Relaxed structures: RbCuO

The amount of N in RbCuO was varied, by putting it in place of one O atom in cells of 36 and 12 atoms. In each cell the atoms and the lattice relaxed.

RbCuO (I4/mmm), relaxed in PBEsol (Quantum ESPRESSO):
{"group": "I4/mmm", "cell": {"a": 9.379, "c": 5.768}, "sites": [["Cu", "8h", 0.1363, 0.1363, 0.5], ["O", "8j", 0, 0.2741, 0.5], ["Rb", "8i", 0, 0.3034, 0]]}

N substituting for O in RbCuO (I4/mmm), 8.33% N, spin-polarized, relaxed in PBEsol (Quantum ESPRESSO):
{"group": "Imm2", "cell": {"a": 9.393, "b": 17.331, "c": 9.431}, "sites": [["Cu", "4c", 0.1363, 0.5, 0.8666], ["Cu", "4c", 0.1374, 0.5, 0.1393], ["Cu", "8e", 0.1358, 0.167, 0.1347], ["Cu", "8e", 0.1359, 0.1672, 0.8627], ["N", "2b", 0, 0.5, 0.7351], ["O", "2b", 0, 0.5, 0.2746], ["O", "4c", 0.2257, 0, 0.5033], ["O", "4d", 0, 0.1664, 0.2723], ["O", "4d", 0, 0.1669, 0.7253], ["O", "8e", 0.227, 0.3324, 0.4986], ["Rb", "2a", 0, 0, 0.3045], ["Rb", "2a", 0, 0, 0.6994], ["Rb", "4c", 0.1994, 0.5, 0.4986], ["Rb", "4d", 0, 0.333, 0.6934], ["Rb", "4d", 0, 0.3332, 0.3039], ["Rb", "8e", 0.1959, 0.1667, 0.4992]]}

N substituting for O in RbCuO (I4/mmm), 25% N, spin-polarized, relaxed in PBEsol (Quantum ESPRESSO):
12
Lattice="0 0 -5.8011 4.6984 -4.7604 2.9005 -4.6984 -4.7604 2.9005" pbc="T T T"
N 0 -2.534 -2.901
Rb 0 -6.619 0
Cu -3.421 -6.049 0
Cu 3.421 -6.049 0
O -2.135 -4.754 0
O 2.135 -4.754 0
Cu -3.413 -3.462 0
Cu 3.413 -3.462 0
Rb 0 -2.921 0
O 0 -6.937 2.901
Rb -1.866 -4.792 2.901
Rb 1.866 -4.792 2.901
